Relaxed structures: CaZn2Sb2

In CaZn2Sb2, one Sb atom in 12 (8-fold site) was replaced by Si, P or Sn. All runs used one cell of 30 atoms, in which the atoms and the lattice relaxed.

CaZn2Sb2 (Amm2), relaxed in r2SCAN:
{"group": "Amm2", "cell": {"a": 4.361, "b": 4.29, "c": 13.831}, "sites": [["Ca", "2a", 0, 0, 0.9957], ["Sb", "2a", 0, 0, 0.3188], ["Sb", "2b", 0.5, 0, 0.5752], ["Zn", "2a", 0, 0, 0.7021], ["Zn", "2b", 0.5, 0, 0.2084]]}

Si substituting for Sb (8-fold site) in CaZn2Sb2 (Amm2), 1 in 12, relaxed in r2SCAN:
{"group": "Imm2", "cell": {"a": 8.597, "b": 12.746, "c": 13.915}, "sites": [["Ca", "4c", 0.2483, 0.5, 0.7437], ["Ca", "8e", 0.2417, 0.3385, 0.2487], ["Sb", "2a", 0, 0, 0.8288], ["Sb", "4c", 0.2467, 0.5, 0.0698], ["Sb", "4d", 0, 0.1657, 0.3269], ["Sb", "4d", 0, 0.3309, 0.8256], ["Sb", "8e", 0.2458, 0.3332, 0.5691], ["Si", "2b", 0, 0.5, 0.3308], ["Zn", "2a", 0, 0, 0.4618], ["Zn", "2b", 0, 0.5, 0.9547], ["Zn", "4c", 0.2288, 0.5, 0.4465], ["Zn", "4d", 0, 0.1621, 0.9608], ["Zn", "4d", 0, 0.3472, 0.4481], ["Zn", "8e", 0.2496, 0.3326, 0.9529]]}

Si substituting for Sb (8-fold site) in CaZn2Sb2 (Amm2), 1 in 12, relaxed in PBEsol:
{"group": "Imm2", "cell": {"a": 8.551, "b": 12.792, "c": 13.351}, "sites": [["Ca", "4c", 0.249, 0, 0.2499], ["Ca", "8e", 0.2415, 0.1605, 0.7538], ["Sb", "2b", 0, 0.5, 0.3242], ["Sb", "4c", 0.2465, 0, 0.5709], ["Sb", "4d", 0, 0.1701, 0.318], ["Sb", "4d", 0, 0.3334, 0.82], ["Sb", "8e", 0.2462, 0.1676, 0.073], ["Si", "2a", 0, 0, 0.8269], ["Zn", "2a", 0, 0, 0.4512], ["Zn", "2b", 0, 0.5, 0.9582], ["Zn", "4c", 0.2305, 0, 0.948], ["Zn", "4d", 0, 0.1534, 0.9482], ["Zn", "4d", 0, 0.3365, 0.4593], ["Zn", "8e", 0.2494, 0.168, 0.4514]]}

P substituting for Sb (8-fold site) in CaZn2Sb2 (Amm2), 1 in 12, relaxed in r2SCAN:
{"group": "Imm2", "cell": {"a": 8.65, "b": 12.77, "c": 13.771}, "sites": [["Ca", "4c", 0.2499, 0.5, 0.7431], ["Ca", "8e", 0.2404, 0.3393, 0.2498], ["P", "2b", 0, 0.5, 0.3378], ["Sb", "2a", 0, 0, 0.8246], ["Sb", "4c", 0.2429, 0.5, 0.0697], ["Sb", "4d", 0, 0.1661, 0.3265], ["Sb", "4d", 0, 0.3309, 0.8209], ["Sb", "8e", 0.2483, 0.3326, 0.5682], ["Zn", "2a", 0, 0, 0.4664], ["Zn", "2b", 0, 0.5, 0.9508], ["Zn", "4c", 0.2364, 0.5, 0.4509], ["Zn", "4d", 0, 0.1645, 0.9583], ["Zn", "4d", 0, 0.342, 0.4536], ["Zn", "8e", 0.2462, 0.3335, 0.9511]]}

P substituting for Sb (8-fold site) in CaZn2Sb2 (Amm2), 1 in 12, relaxed in PBEsol:
{"group": "Imm2", "cell": {"a": 8.588, "b": 12.731, "c": 13.355}, "sites": [["Ca", "4c", 0.2495, 0.5, 0.7525], ["Ca", "8e", 0.2377, 0.1586, 0.7451], ["P", "2a", 0, 0, 0.6635], ["Sb", "2b", 0, 0.5, 0.1792], ["Sb", "4c", 0.2419, 0, 0.9296], ["Sb", "4d", 0, 0.1704, 0.187], ["Sb", "4d", 0, 0.3337, 0.6782], ["Sb", "8e", 0.2493, 0.1687, 0.4283], ["Zn", "2a", 0, 0, 0.0534], ["Zn", "2b", 0, 0.5, 0.5357], ["Zn", "4c", 0.2379, 0, 0.5477], ["Zn", "4d", 0, 0.1589, 0.5454], ["Zn", "4d", 0, 0.3342, 0.0438], ["Zn", "8e", 0.2447, 0.1668, 0.0512]]}

Sn substituting for Sb (8-fold site) in CaZn2Sb2 (Amm2), 1 in 12, relaxed in r2SCAN:
{"group": "Imm2", "cell": {"a": 8.676, "b": 12.809, "c": 13.944}, "sites": [["Ca", "4c", 0.2482, 0, 0.2462], ["Ca", "8e", 0.2477, 0.3318, 0.2459], ["Sb", "2b", 0, 0.5, 0.3287], ["Sb", "4c", 0.2478, 0.5, 0.07], ["Sb", "4d", 0, 0.1665, 0.3294], ["Sb", "4d", 0, 0.3335, 0.8262], ["Sb", "8e", 0.2474, 0.1658, 0.0687], ["Sn", "2a", 0, 0, 0.8162], ["Zn", "2a", 0, 0, 0.4618], ["Zn", "2b", 0, 0.5, 0.9573], ["Zn", "4c", 0.2365, 0, 0.9475], ["Zn", "4d", 0, 0.1573, 0.9522], ["Zn", "4d", 0, 0.3373, 0.4607], ["Zn", "8e", 0.2469, 0.3329, 0.9538]]}

Sn substituting for Sb (8-fold site) in CaZn2Sb2 (Amm2), 1 in 12, relaxed in PBEsol:
{"group": "Imm2", "cell": {"a": 8.642, "b": 12.953, "c": 13.22}, "sites": [["Ca", "4c", 0.2491, 0.5, 0.753], ["Ca", "8e", 0.2477, 0.1713, 0.7533], ["Sb", "2a", 0, 0, 0.8169], ["Sb", "4c", 0.2487, 0, 0.5771], ["Sb", "4d", 0, 0.1649, 0.321], ["Sb", "4d", 0, 0.335, 0.8248], ["Sb", "8e", 0.2464, 0.336, 0.57], ["Sn", "2b", 0, 0.5, 0.302], ["Zn", "2a", 0, 0, 0.4578], ["Zn", "2b", 0, 0.5, 0.9621], ["Zn", "4c", 0.2386, 0.5, 0.4426], ["Zn", "4d", 0, 0.1613, 0.958], ["Zn", "4d", 0, 0.3448, 0.4469], ["Zn", "8e", 0.247, 0.1662, 0.4557]]}
